Relaxed structures: MnAl6

A uniaxial stress strained MnAl6 along [001]. Positive strain is tensile. The atoms and the rest of the lattice relaxed, so that the only stress is the imposed one.

MnAl6 (Cmcm), relaxed in TM (VASP):
{"group": "Cmcm", "cell": {"a": 7.463, "b": 6.39, "c": 8.676}, "sites": [["Al", "8e", 0.1741, 0, 0], ["Al", "8f", 0, 0.3556, 0.0989], ["Al", "8g", 0.1825, 0.2917, 0.75], ["Mn", "4c", 0, 0.0364, 0.25]]}

MnAl6 (Cmcm), relaxed in r2SCAN+rVV10 (our DFT code):
{"group": "Cmcm", "cell": {"a": 7.474, "b": 6.393, "c": 8.723}, "sites": [["Al", "8e", 0.1733, 0, 0], ["Al", "8f", 0, 0.3577, 0.0998], ["Al", "8g", 0.1831, 0.288, 0.75], ["Mn", "4c", 0, 0.041, 0.25]]}

MnAl6 (Cmcm), relaxed in HSE06 (our DFT code):
{"group": "Cmcm", "cell": {"a": 7.49, "b": 6.408, "c": 8.726}, "sites": [["Al", "8e", 0.1723, 0, 0], ["Al", "8f", 0, 0.3591, 0.1005], ["Al", "8g", 0.183, 0.2841, 0.75], ["Mn", "4c", 0, 0.0446, 0.25]]}

MnAl6 (Cmcm), -0.75% uniaxial strain along [001], relaxed in r2SCAN (our DFT code):
{"group": "Cmcm", "cell": {"a": 7.492, "b": 6.42, "c": 8.666}, "sites": [["Al", "8e", 0.1734, 0, 0], ["Al", "8f", 0, 0.3567, 0.0989], ["Al", "8g", 0.1827, 0.2884, 0.75], ["Mn", "4c", 0, 0.0408, 0.25]]}

MnAl6 (Cmcm), -0.75% uniaxial strain along [001], relaxed in PBEsol (our DFT code):
{"group": "Cmcm", "cell": {"a": 7.497, "b": 6.433, "c": 8.684}, "sites": [["Al", "8e", 0.1732, 0, 0], ["Al", "8f", 0, 0.3574, 0.0991], ["Al", "8g", 0.1822, 0.2871, 0.75], ["Mn", "4c", 0, 0.0423, 0.25]]}

MnAl6 (Cmcm), -0.75% uniaxial strain along [001], relaxed in TM (VASP):
{"group": "Cmcm", "cell": {"a": 7.473, "b": 6.409, "c": 8.61}, "sites": [["Al", "8e", 0.1741, 0, 0], ["Al", "8f", 0, 0.3548, 0.098], ["Al", "8g", 0.182, 0.2918, 0.75], ["Mn", "4c", 0, 0.0368, 0.25]]}

MnAl6 (Cmcm), -0.75% uniaxial strain along [001], relaxed in r2SCAN+rVV10 (our DFT code):
{"group": "Cmcm", "cell": {"a": 7.485, "b": 6.409, "c": 8.657}, "sites": [["Al", "8e", 0.1734, 0, 0], ["Al", "8f", 0, 0.3566, 0.0988], ["Al", "8g", 0.1826, 0.2887, 0.75], ["Mn", "4c", 0, 0.0405, 0.25]]}

MnAl6 (Cmcm), -0.75% uniaxial strain along [001], relaxed in HSE06 (our DFT code):
{"group": "Cmcm", "cell": {"a": 7.5, "b": 6.423, "c": 8.661}, "sites": [["Al", "8e", 0.1723, 0, 0], ["Al", "8f", 0, 0.3582, 0.0996], ["Al", "8g", 0.1826, 0.2848, 0.75], ["Mn", "4c", 0, 0.0441, 0.25]]}

MnAl6 (Cmcm), -1.5% uniaxial strain along [001], relaxed in r2SCAN (our DFT code):
{"group": "Cmcm", "cell": {"a": 7.502, "b": 6.437, "c": 8.6}, "sites": [["Al", "8e", 0.1734, 0, 0], ["Al", "8f", 0, 0.3555, 0.0978], ["Al", "8g", 0.1822, 0.289, 0.75], ["Mn", "4c", 0, 0.0404, 0.25]]}

MnAl6 (Cmcm), -1.5% uniaxial strain along [001], relaxed in PBEsol (our DFT code):
{"group": "Cmcm", "cell": {"a": 7.507, "b": 6.45, "c": 8.618}, "sites": [["Al", "8e", 0.1732, 0, 0], ["Al", "8f", 0, 0.3563, 0.0982], ["Al", "8g", 0.1818, 0.2877, 0.75], ["Mn", "4c", 0, 0.0419, 0.25]]}

MnAl6 (Cmcm), -1.5% uniaxial strain along [001], relaxed in r2SCAN+rVV10 (our DFT code):
{"group": "Cmcm", "cell": {"a": 7.494, "b": 6.426, "c": 8.592}, "sites": [["Al", "8e", 0.1734, 0, 0], ["Al", "8f", 0, 0.3554, 0.0978], ["Al", "8g", 0.1822, 0.2893, 0.75], ["Mn", "4c", 0, 0.0401, 0.25]]}

MnAl6 (Cmcm), -1.5% uniaxial strain along [001], relaxed in HSE06 (our DFT code):
{"group": "Cmcm", "cell": {"a": 7.509, "b": 6.439, "c": 8.596}, "sites": [["Al", "8e", 0.1723, 0, 0], ["Al", "8f", 0, 0.3572, 0.0987], ["Al", "8g", 0.1822, 0.2856, 0.75], ["Mn", "4c", 0, 0.0435, 0.25]]}

MnAl6 (Cmcm), -2.25% uniaxial strain along [001], relaxed in r2SCAN (our DFT code):
{"group": "Cmcm", "cell": {"a": 7.512, "b": 6.455, "c": 8.535}, "sites": [["Al", "8e", 0.1735, 0, 0], ["Al", "8f", 0, 0.3543, 0.0968], ["Al", "8g", 0.1817, 0.2897, 0.75], ["Mn", "4c", 0, 0.04, 0.25]]}

MnAl6 (Cmcm), -2.25% uniaxial strain along [001], relaxed in PBEsol (our DFT code):
{"group": "Cmcm", "cell": {"a": 7.517, "b": 6.468, "c": 8.552}, "sites": [["Al", "8e", 0.1733, 0, 0], ["Al", "8f", 0, 0.3552, 0.0972], ["Al", "8g", 0.1813, 0.2883, 0.75], ["Mn", "4c", 0, 0.0415, 0.25]]}

MnAl6 (Cmcm), -2.25% uniaxial strain along [001], relaxed in TM (VASP):
{"group": "Cmcm", "cell": {"a": 7.495, "b": 6.444, "c": 8.48}, "sites": [["Al", "8e", 0.1742, 0, 0], ["Al", "8f", 0, 0.3528, 0.0959], ["Al", "8g", 0.1811, 0.2925, 0.75], ["Mn", "4c", 0, 0.0368, 0.25]]}

MnAl6 (Cmcm), -2.25% uniaxial strain along [001], relaxed in r2SCAN+rVV10 (our DFT code):
{"group": "Cmcm", "cell": {"a": 7.503, "b": 6.445, "c": 8.526}, "sites": [["Al", "8e", 0.1735, 0, 0], ["Al", "8f", 0, 0.3542, 0.0967], ["Al", "8g", 0.1817, 0.29, 0.75], ["Mn", "4c", 0, 0.0397, 0.25]]}

MnAl6 (Cmcm), -2.25% uniaxial strain along [001], relaxed in HSE06 (our DFT code):
{"group": "Cmcm", "cell": {"a": 7.519, "b": 6.456, "c": 8.53}, "sites": [["Al", "8e", 0.1724, 0, 0], ["Al", "8f", 0, 0.3561, 0.0978], ["Al", "8g", 0.1817, 0.2863, 0.75], ["Mn", "4c", 0, 0.0431, 0.25]]}

MnAl6 (Cmcm), -2.25% uniaxial strain along [001], other dimensions held, relaxed in r2SCAN (our DFT code):
{"group": "Cmcm", "cell": {"a": 7.483, "b": 6.404, "c": 8.535}, "sites": [["Al", "8e", 0.1736, 0, 0], ["Al", "8f", 0, 0.3546, 0.0972], ["Al", "8g", 0.1819, 0.2903, 0.75], ["Mn", "4c", 0, 0.0393, 0.25]]}

MnAl6 (Cmcm), -2.25% uniaxial strain along [001], other dimensions held, relaxed in PBEsol (our DFT code):
{"group": "Cmcm", "cell": {"a": 7.487, "b": 6.417, "c": 8.552}, "sites": [["Al", "8e", 0.1735, 0, 0], ["Al", "8f", 0, 0.3556, 0.0976], ["Al", "8g", 0.1815, 0.2889, 0.75], ["Mn", "4c", 0, 0.0408, 0.25]]}

MnAl6 (Cmcm), -2.25% uniaxial strain along [001], other dimensions held, relaxed in r2SCAN+rVV10 (our DFT code):
{"group": "Cmcm", "cell": {"a": 7.475, "b": 6.393, "c": 8.526}, "sites": [["Al", "8e", 0.1737, 0, 0], ["Al", "8f", 0, 0.3546, 0.0972], ["Al", "8g", 0.1819, 0.2906, 0.75], ["Mn", "4c", 0, 0.039, 0.25]]}

MnAl6 (Cmcm), -2.25% uniaxial strain along [001], other dimensions held, relaxed in HSE06 (our DFT code):
{"group": "Cmcm", "cell": {"a": 7.491, "b": 6.407, "c": 8.53}, "sites": [["Al", "8e", 0.1725, 0, 0], ["Al", "8f", 0, 0.3564, 0.0981], ["Al", "8g", 0.1819, 0.2869, 0.75], ["Mn", "4c", 0, 0.0424, 0.25]]}
